Relaxed structures: Zr5Ru

In Zr5Ru, one Zr atom in 30 (13-fold site) was replaced by Ti or Hf. All runs used one cell of 36 atoms, in which the atoms and the lattice relaxed.

Zr5Ru (C2/m), relaxed in PBEsol:
{"group": "C2/m", "cell": {"a": 10.876, "b": 3.278, "c": 7.258, "beta": 109.53}, "sites": [["Ru", "2c", 0, 0, 0.5], ["Zr", "2a", 0, 0, 0], ["Zr", "4i", 0.1472, 0.5, 0.3544], ["Zr", "4i", 0.1672, 0.5, 0.8115]]}

Zr5Ru (C2/m), relaxed in r2SCAN+SOC:
{"group": "C2/m", "cell": {"a": 11.012, "b": 3.319, "c": 7.394, "beta": 109.66}, "sites": [["Ru", "2c", 0, 0, 0.5], ["Zr", "2a", 0, 0, 0], ["Zr", "4i", 0.1437, 0.5, 0.3579], ["Zr", "4i", 0.1692, 0.5, 0.8126]]}

Zr5Ru (C2/m), relaxed in HSE12s:
{"group": "C2/m", "cell": {"a": 11.011, "b": 3.306, "c": 7.497, "beta": 110.18}, "sites": [["Ru", "2c", 0, 0, 0.5], ["Zr", "2a", 0, 0, 0], ["Zr", "4i", 0.1379, 0.5, 0.3632], ["Zr", "4i", 0.1733, 0.5, 0.8151]]}

Zr5Ru (C2/m), relaxed in HSE06:
{"group": "C2/m", "cell": {"a": 11.0, "b": 3.305, "c": 7.487, "beta": 110.09}, "sites": [["Ru", "2c", 0, 0, 0.5], ["Zr", "2a", 0, 0, 0], ["Zr", "4i", 0.1379, 0.5, 0.3629], ["Zr", "4i", 0.1738, 0.5, 0.8159]]}

Ti substituting for Zr (13-fold site) in Zr5Ru (C2/m), 1 in 30, relaxed in r2SCAN:
36
Lattice="3.0318 4.9693 6.9361 3.0318 -4.9693 6.9361 10.9788 0 -0.021" pbc="T T T"
Zr 0.011 0 0.002
Ti 3.208 0 1.374
Zr 11.721 -1.644 2.431
Zr 11.721 1.644 2.431
Zr 6.165 0 2.468
Ru 4.242 -1.641 3.437
Ru 9.76 0 3.448
Ru 4.242 1.641 3.437
Zr 7.817 -1.656 4.447
Zr 2.324 0 4.427
Zr 7.817 1.656 4.447
Zr 10.828 -1.661 5.61
Zr 5.335 0 5.618
Zr 10.828 1.661 5.61
Zr 5.378 -3.346 5.695
Zr 5.378 3.346 5.695
Zr 8.474 -3.35 6.936
Zr 13.997 -1.65 6.906
Zr 8.512 0 6.927
Zr 13.997 1.65 6.906
Zr 8.474 3.35 6.936
Zr 11.694 -3.315 8.22
Zr 6.198 -1.696 8.231
Zr 11.688 0 8.21
Zr 6.198 1.696 8.231
Zr 11.694 3.315 8.22
Zr 9.203 -1.659 9.416
Zr 14.725 0 9.392
Zr 9.203 1.659 9.416
Ru 12.795 -1.668 10.373
Ru 7.302 0 10.419
Ru 12.795 1.668 10.373
Zr 10.876 0 11.347
Zr 5.375 -1.653 11.391
Zr 5.375 1.653 11.391
Zr 13.871 0 12.557

Ti substituting for Zr (13-fold site) in Zr5Ru (C2/m), 1 in 30, relaxed in PBEsol:
36
Lattice="3.0121 4.9075 6.8214 3.0121 -4.9075 6.8214 10.8479 0 0.0054" pbc="T T T"
Ti 3.192 0 1.37
Zr 11.632 -1.62 2.394
Zr 6.149 0 2.412
Zr 11.632 1.62 2.394
Ru 4.201 -1.621 3.386
Ru 9.652 0 3.414
Ru 4.201 1.621 3.386
Zr 7.687 -1.639 4.412
Zr 2.262 0 4.386
Zr 7.687 1.639 4.412
Zr 10.694 -1.64 5.532
Zr 5.268 0 5.524
Zr 10.694 1.64 5.532
Zr 5.303 -3.302 5.592
Zr 5.303 3.302 5.592
Zr 8.386 -3.305 6.834
Zr 13.856 -1.633 6.82
Zr 8.432 0 6.823
Zr 13.856 1.633 6.82
Zr 8.386 3.305 6.834
Zr 11.596 -3.274 8.114
Zr 6.165 -1.665 8.107
Zr 11.589 0 8.1
Zr 6.165 1.665 8.107
Zr 11.596 3.274 8.114
Zr 9.168 -1.639 9.242
Zr 14.613 0 9.241
Zr 9.168 1.639 9.242
Ru 12.666 -1.644 10.225
Ru 7.239 0 10.249
Ru 12.666 1.644 10.225
Zr 5.289 -1.637 11.223
Zr 10.716 0 11.2
Zr 5.289 1.637 11.223
Zr 13.711 0 12.366
Zr 6.026 0 13.639

Ti substituting for Zr (13-fold site) in Zr5Ru (C2/m), 1 in 30, relaxed in r2SCAN+SOC:
36
Lattice="3.0322 4.9699 6.936 3.0322 -4.9699 6.936 10.9801 0 -0.0208" pbc="T T T"
Zr 0.011 0 0.002
Ti 3.209 0 1.374
Zr 11.722 -1.644 2.431
Zr 11.722 1.644 2.431
Zr 6.166 0 2.468
Ru 4.243 -1.641 3.438
Ru 9.761 0 3.448
Ru 4.243 1.641 3.438
Zr 7.818 -1.656 4.447
Zr 2.324 0 4.428
Zr 7.818 1.656 4.447
Zr 10.829 -1.661 5.609
Zr 5.335 0 5.618
Zr 10.829 1.661 5.609
Zr 5.378 -3.346 5.695
Zr 5.378 3.346 5.695
Zr 8.476 -3.35 6.936
Zr 13.999 -1.65 6.907
Zr 8.513 0 6.927
Zr 13.999 1.65 6.907
Zr 8.476 3.35 6.936
Zr 11.695 -3.316 8.22
Zr 6.2 -1.696 8.231
Zr 11.689 0 8.209
Zr 6.2 1.696 8.231
Zr 11.695 3.316 8.22
Zr 9.205 -1.659 9.416
Zr 14.727 0 9.392
Zr 9.205 1.659 9.416
Ru 12.797 -1.669 10.373
Ru 7.303 0 10.419
Ru 12.797 1.669 10.373
Zr 10.878 0 11.346
Zr 5.375 -1.653 11.391
Zr 5.375 1.653 11.391
Zr 13.872 0 12.556

Ti substituting for Zr (13-fold site) in Zr5Ru (C2/m), 1 in 30, relaxed in HSE12s:
36
Lattice="2.986 4.952 6.9835 2.986 -4.952 6.9835 10.9788 0 -0.0936" pbc="T T T"
Zr 0.021 0 0.005
Ti 3.178 0 1.338
Zr 11.621 -1.648 2.422
Zr 11.621 1.648 2.422
Zr 6.084 0 2.483
Ru 4.219 -1.636 3.436
Ru 9.739 0 3.417
Ru 4.219 1.636 3.436
Zr 7.859 -1.649 4.403
Zr 2.365 0 4.411
Zr 7.859 1.649 4.403
Zr 10.826 -1.657 5.616
Zr 5.331 0 5.649
Zr 10.826 1.657 5.616
Zr 5.375 -3.334 5.727
Zr 5.375 3.334 5.727
Zr 8.434 -3.337 6.948
Zr 13.942 -1.637 6.88
Zr 8.458 0 6.942
Zr 13.942 1.637 6.88
Zr 8.434 3.337 6.948
Zr 11.604 -3.298 8.204
Zr 11.598 0 8.207
Zr 11.604 3.298 8.204
Zr 6.104 -1.697 8.254
Zr 6.104 1.697 8.254
Zr 14.592 0 9.42
Zr 9.074 -1.655 9.483
Zr 9.074 1.655 9.483
Ru 12.725 -1.665 10.391
Ru 12.725 1.665 10.391
Ru 7.231 0 10.469
Zr 5.376 -1.646 11.431
Zr 10.871 0 11.358
Zr 5.376 1.646 11.431
Zr 13.831 0 12.602

Ti substituting for Zr (13-fold site) in Zr5Ru (C2/m), 1 in 30, relaxed in HSE06:
36
Lattice="2.9873 4.9506 6.978 2.9873 -4.9506 6.978 10.9699 0 -0.0876" pbc="T T T"
Zr 0.023 0 0.006
Ti 3.17 0 1.329
Zr 11.616 -1.647 2.423
Zr 11.616 1.647 2.423
Zr 6.081 0 2.482
Ru 4.218 -1.638 3.437
Ru 9.733 0 3.419
Ru 4.218 1.638 3.437
Zr 7.854 -1.648 4.405
Zr 2.365 0 4.41
Zr 7.854 1.648 4.405
Zr 10.822 -1.657 5.62
Zr 10.822 1.657 5.62
Zr 5.374 -3.333 5.726
Zr 5.333 0 5.651
Zr 5.374 3.333 5.726
Zr 8.43 -3.336 6.945
Zr 13.935 -1.636 6.881
Zr 8.455 0 6.939
Zr 13.935 1.636 6.881
Zr 8.43 3.336 6.945
Zr 11.598 -3.297 8.197
Zr 6.103 -1.695 8.245
Zr 11.593 0 8.202
Zr 6.103 1.695 8.245
Zr 11.598 3.297 8.197
Zr 14.588 0 9.417
Zr 9.074 -1.654 9.474
Zr 9.074 1.654 9.474
Ru 12.72 -1.665 10.387
Ru 12.72 1.665 10.387
Ru 7.231 0 10.464
Zr 5.375 -1.645 11.427
Zr 10.867 0 11.355
Zr 5.375 1.645 11.427
Zr 13.826 0 12.599

Hf substituting for Zr (13-fold site) in Zr5Ru (C2/m), 1 in 30, relaxed in r2SCAN:
36
Lattice="3.0312 4.9761 6.9517 3.0312 -4.9761 6.9517 11.0044 0 -0.0331" pbc="T T T"
Zr 0.029 0 0.009
Hf 3.188 0 1.333
Zr 11.706 -1.659 2.457
Zr 6.198 0 2.465
Zr 11.706 1.659 2.457
Ru 4.258 -1.651 3.455
Ru 9.769 0 3.452
Ru 4.258 1.651 3.455
Zr 7.838 -1.659 4.442
Zr 7.838 1.659 4.442
Zr 2.326 0 4.46
Zr 10.855 -1.659 5.625
Zr 5.35 0 5.631
Zr 10.855 1.659 5.625
Zr 5.369 -3.324 5.657
Zr 5.369 3.324 5.657
Zr 8.52 -3.329 6.936
Zr 14.032 -1.656 6.918
Zr 8.522 0 6.932
Zr 14.032 1.656 6.918
Zr 8.52 3.329 6.936
Zr 11.712 -3.319 8.226
Zr 6.201 -1.673 8.242
Zr 11.707 0 8.226
Zr 6.201 1.673 8.242
Zr 11.712 3.319 8.226
Zr 9.224 -1.657 9.423
Zr 14.734 0 9.41
Zr 9.224 1.657 9.423
Ru 12.802 -1.661 10.399
Ru 7.301 0 10.423
Ru 12.802 1.661 10.399
Zr 5.371 -1.655 11.419
Zr 10.878 0 11.383
Zr 5.371 1.655 11.419
Zr 13.893 0 12.576

Hf substituting for Zr (13-fold site) in Zr5Ru (C2/m), 1 in 30, relaxed in PBEsol:
36
Lattice="3.0097 4.9155 6.8353 3.0097 -4.9155 6.8353 10.8718 0 -0.0088" pbc="T T T"
Zr 0.023 0 0.007
Hf 3.168 0 1.316
Zr 11.615 -1.64 2.416
Zr 6.175 0 2.411
Zr 11.615 1.64 2.416
Ru 4.216 -1.633 3.406
Ru 9.659 0 3.413
Ru 4.216 1.633 3.406
Zr 7.705 -1.639 4.405
Zr 2.263 0 4.409
Zr 7.705 1.639 4.405
Zr 10.718 -1.639 5.541
Zr 5.281 0 5.538
Zr 10.718 1.639 5.541
Zr 5.294 -3.282 5.556
Zr 5.294 3.282 5.556
Zr 8.436 -3.285 6.831
Zr 13.88 -1.636 6.826
Zr 8.437 0 6.828
Zr 13.88 1.636 6.826
Zr 8.436 3.285 6.831
Zr 11.609 -3.279 8.114
Zr 6.166 -1.649 8.119
Zr 11.604 0 8.114
Zr 6.166 1.649 8.119
Zr 11.609 3.279 8.114
Zr 9.183 -1.637 9.251
Zr 14.625 0 9.25
Zr 9.183 1.637 9.251
Ru 12.669 -1.638 10.245
Ru 12.669 1.638 10.245
Ru 7.235 0 10.252
Zr 10.719 0 11.233
Zr 5.282 -1.635 11.252
Zr 5.282 1.635 11.252
Zr 13.73 0 12.376

Hf substituting for Zr (13-fold site) in Zr5Ru (C2/m), 1 in 30, relaxed in r2SCAN+SOC:
36
Lattice="3.0315 4.9769 6.9512 3.0315 -4.9769 6.9512 11.0047 0 -0.0327" pbc="T T T"
Zr 0.028 0 0.01
Hf 3.188 0 1.334
Zr 11.708 -1.659 2.457
Zr 6.199 0 2.465
Zr 11.708 1.659 2.457
Ru 4.258 -1.651 3.454
Ru 9.77 0 3.452
Ru 4.258 1.651 3.454
Zr 7.837 -1.659 4.442
Zr 7.837 1.659 4.442
Zr 2.325 0 4.459
Zr 10.855 -1.659 5.625
Zr 5.351 0 5.631
Zr 10.855 1.659 5.625
Zr 5.37 -3.325 5.657
Zr 5.37 3.325 5.657
Zr 8.52 -3.33 6.936
Zr 14.033 -1.656 6.918
Zr 8.523 0 6.931
Zr 14.033 1.656 6.918
Zr 8.52 3.33 6.936
Zr 11.713 -3.32 8.225
Zr 6.201 -1.674 8.242
Zr 11.708 0 8.225
Zr 6.201 1.674 8.242
Zr 11.713 3.32 8.225
Zr 9.224 -1.658 9.423
Zr 14.735 0 9.409
Zr 9.224 1.658 9.423
Ru 12.803 -1.661 10.398
Ru 7.302 0 10.422
Ru 12.803 1.661 10.398
Zr 5.371 -1.655 11.418
Zr 10.879 0 11.382
Zr 5.371 1.655 11.418
Zr 13.894 0 12.575

Hf substituting for Zr (13-fold site) in Zr5Ru (C2/m), 1 in 30, relaxed in HSE12s:
36
Lattice="2.9857 4.9603 7.0049 2.9857 -4.9603 7.0049 11.0038 0 -0.105" pbc="T T T"
Zr 0.023 0 0.006
Hf 3.141 0 1.298
Zr 11.611 -1.654 2.445
Zr 11.611 1.654 2.445
Zr 6.111 0 2.49
Ru 9.747 0 3.426
Ru 4.238 -1.647 3.465
Ru 4.238 1.647 3.465
Zr 7.883 -1.654 4.402
Zr 7.883 1.654 4.402
Zr 2.373 0 4.453
Zr 10.857 -1.654 5.632
Zr 10.857 1.654 5.632
Zr 5.366 -3.311 5.694
Zr 5.352 0 5.673
Zr 5.366 3.311 5.694
Zr 13.984 -1.649 6.898
Zr 13.984 1.649 6.898
Zr 8.476 -3.317 6.955
Zr 8.479 0 6.95
Zr 8.476 3.317 6.955
Zr 11.62 -3.306 8.22
Zr 11.616 0 8.222
Zr 11.62 3.306 8.22
Zr 6.11 -1.663 8.27
Zr 6.11 1.663 8.27
Zr 14.596 0 9.449
Zr 9.09 -1.653 9.5
Zr 9.09 1.653 9.5
Ru 12.733 -1.656 10.426
Ru 12.733 1.656 10.426
Ru 7.231 0 10.484
Zr 10.876 0 11.399
Zr 5.371 -1.651 11.464
Zr 5.371 1.651 11.464
Zr 13.85 0 12.635

Hf substituting for Zr (13-fold site) in Zr5Ru (C2/m), 1 in 30, relaxed in HSE06:
36
Lattice="2.9855 4.9567 7.0021 2.9855 -4.9567 7.0021 10.993 0 -0.1007" pbc="T T T"
Zr 0.025 0 0.007
Hf 3.137 0 1.296
Zr 11.602 -1.653 2.446
Zr 11.602 1.653 2.446
Zr 6.108 0 2.487
Ru 9.739 0 3.427
Ru 4.235 -1.646 3.465
Ru 4.235 1.646 3.465
Zr 7.876 -1.652 4.406
Zr 7.876 1.652 4.406
Zr 2.371 0 4.454
Zr 10.85 -1.653 5.638
Zr 10.85 1.653 5.638
Zr 5.366 -3.309 5.698
Zr 5.351 0 5.676
Zr 5.366 3.309 5.698
Zr 13.973 -1.647 6.9
Zr 8.472 0 6.949
Zr 13.973 1.647 6.9
Zr 8.47 -3.316 6.954
Zr 8.47 3.316 6.954
Zr 11.609 -3.303 8.214
Zr 11.605 0 8.217
Zr 11.609 3.303 8.214
Zr 6.103 -1.663 8.262
Zr 6.103 1.663 8.262
Zr 14.587 0 9.447
Zr 9.085 -1.652 9.496
Zr 9.085 1.652 9.496
Ru 12.724 -1.655 10.425
Ru 12.724 1.655 10.425
Ru 7.228 0 10.481
Zr 10.869 0 11.398
Zr 5.369 -1.649 11.462
Zr 5.369 1.649 11.462
Zr 13.844 0 12.638
